Relaxed structures: Mo2SSe2Te

Hydrostatic pressure was applied to Mo2SSe2Te. The atoms and the lattice relaxed at each pressure.

Mo2SSe2Te (Cm), relaxed in PBE+D3(BJ) (VASP):
{"group": "Cm", "cell": {"a": 26.32, "b": 3.296, "c": 5.704, "beta": 102.51}, "sites": [["Mo", "2a", 0.1303, 0, 0.4622], ["Mo", "2a", 0.1304, 0.5, 0.9644], ["Mo", "2a", 0.373, 0, 0.3735], ["Mo", "2a", 0.3732, 0.5, 0.8734], ["S", "2a", 0.3148, 0.5, 0.1479], ["S", "2a", 0.4313, 0, 0.7644], ["Se", "2a", 0.1945, 0.5, 0.6946], ["Se", "2a", 0.195, 0, 0.1939], ["Se", "2a", 0.3072, 0, 0.6417], ["Se", "2a", 0.4387, 0.5, 0.2732], ["Te", "2a", 0.0555, 0, 0.0542], ["Te", "2a", 0.0561, 0.5, 0.5565]]}

Mo2SSe2Te (Cm), at 1 GPa, relaxed in PBE+D3(BJ) (VASP):
{"group": "Cm", "cell": {"a": 26.024, "b": 3.285, "c": 5.683, "beta": 102.61}, "sites": [["Mo", "2a", 0.1304, 0, 0.4621], ["Mo", "2a", 0.1305, 0.5, 0.9646], ["Mo", "2a", 0.3729, 0, 0.3735], ["Mo", "2a", 0.3732, 0.5, 0.8735], ["S", "2a", 0.314, 0.5, 0.147], ["S", "2a", 0.4321, 0, 0.7651], ["Se", "2a", 0.1954, 0.5, 0.6955], ["Se", "2a", 0.1959, 0, 0.1947], ["Se", "2a", 0.3064, 0, 0.6411], ["Se", "2a", 0.4394, 0.5, 0.2741], ["Te", "2a", 0.0546, 0, 0.0531], ["Te", "2a", 0.0553, 0.5, 0.5558]]}

Mo2SSe2Te (Cm), at 2 GPa, relaxed in PBE+D3(BJ) (VASP):
{"group": "Cm", "cell": {"a": 25.789, "b": 3.274, "c": 5.664, "beta": 102.69}, "sites": [["Mo", "2a", 0.1305, 0, 0.462], ["Mo", "2a", 0.1306, 0.5, 0.9648], ["Mo", "2a", 0.3728, 0, 0.3735], ["Mo", "2a", 0.3732, 0.5, 0.8735], ["S", "2a", 0.3133, 0.5, 0.1462], ["S", "2a", 0.4327, 0, 0.7657], ["Se", "2a", 0.196, 0.5, 0.6963], ["Se", "2a", 0.1966, 0, 0.1953], ["Se", "2a", 0.3058, 0, 0.6406], ["Se", "2a", 0.44, 0.5, 0.2748], ["Te", "2a", 0.0539, 0, 0.0522], ["Te", "2a", 0.0546, 0.5, 0.5552]]}

Mo2SSe2Te (Cm), at 4 GPa, relaxed in PBE+D3(BJ) (VASP):
{"group": "Cm", "cell": {"a": 25.428, "b": 3.253, "c": 5.629, "beta": 102.79}, "sites": [["Mo", "2a", 0.1306, 0, 0.4617], ["Mo", "2a", 0.1307, 0.5, 0.9652], ["Mo", "2a", 0.3727, 0, 0.3734], ["Mo", "2a", 0.3732, 0.5, 0.8735], ["S", "2a", 0.3122, 0.5, 0.145], ["S", "2a", 0.4338, 0, 0.7666], ["Se", "2a", 0.1971, 0.5, 0.6975], ["Se", "2a", 0.1978, 0, 0.1962], ["Se", "2a", 0.3048, 0, 0.6399], ["Se", "2a", 0.4408, 0.5, 0.2759], ["Te", "2a", 0.0527, 0, 0.0507], ["Te", "2a", 0.0536, 0.5, 0.5543]]}
